Relaxed structures: InSb

Biaxial strain was applied to InSb in the (0001) plane. Positive strain is tensile. The atoms and the rest of the lattice relaxed, so that the only stress is the imposed one.

InSb (P63mc), relaxed in PBE+D3(BJ) (GPAW):
{"group": "P6_3mc", "cell": {"a": 4.603, "c": 7.583}, "sites": [["In", "2b", "1/3", "2/3", 0.0118], ["Sb", "2b", "1/3", "2/3", 0.6382]]}

InSb (P63mc), -1.6% biaxial strain in the (0001) plane, relaxed in PBE (VASP):
{"group": "P6_3mc", "cell": {"a": 4.606, "c": 7.761}, "sites": [["In", "2b", "1/3", "2/3", 0.0101], ["Sb", "2b", "1/3", "2/3", 0.6399]]}

InSb (P63mc), -0.8% biaxial strain in the (0001) plane, relaxed in PBE (VASP):
{"group": "P6_3mc", "cell": {"a": 4.644, "c": 7.729}, "sites": [["In", "2b", "1/3", "2/3", 0.0111], ["Sb", "2b", "1/3", "2/3", 0.6389]]}

InSb (P63mc), +0.8% biaxial strain in the (0001) plane, relaxed in PBE (VASP):
{"group": "P6_3mc", "cell": {"a": 4.719, "c": 7.67}, "sites": [["In", "2b", "1/3", "2/3", 0.013], ["Sb", "2b", "1/3", "2/3", 0.637]]}

InSb (P63mc), +1.6% biaxial strain in the (0001) plane, relaxed in PBE (VASP):
{"group": "P6_3mc", "cell": {"a": 4.756, "c": 7.641}, "sites": [["In", "2b", "1/3", "2/3", 0.0139], ["Sb", "2b", "1/3", "2/3", 0.6361]]}

InSb (P63mc), +1.6% biaxial strain in the (0001) plane, relaxed in PBE+D3(BJ) (GPAW):
{"group": "P6_3mc", "cell": {"a": 4.677, "c": 7.52}, "sites": [["In", "2b", "1/3", "2/3", 0.0139], ["Sb", "2b", "1/3", "2/3", 0.6361]]}

InSb (P63mc), +1.6% biaxial strain in the (0001) plane, relaxed in r2SCAN (VASP):
{"group": "P6_3mc", "cell": {"a": 4.699, "c": 7.559}, "sites": [["In", "2b", "1/3", "2/3", 0.0138], ["Sb", "2b", "1/3", "2/3", 0.6362]]}

InSb (P63mc), +1.6% biaxial strain in the (0001) plane, other dimensions held, relaxed in PBE (VASP):
{"group": "P6_3mc", "cell": {"a": 4.756, "c": 7.699}, "sites": [["In", "2b", "1/3", "2/3", 0.0133], ["Sb", "2b", "1/3", "2/3", 0.6367]]}
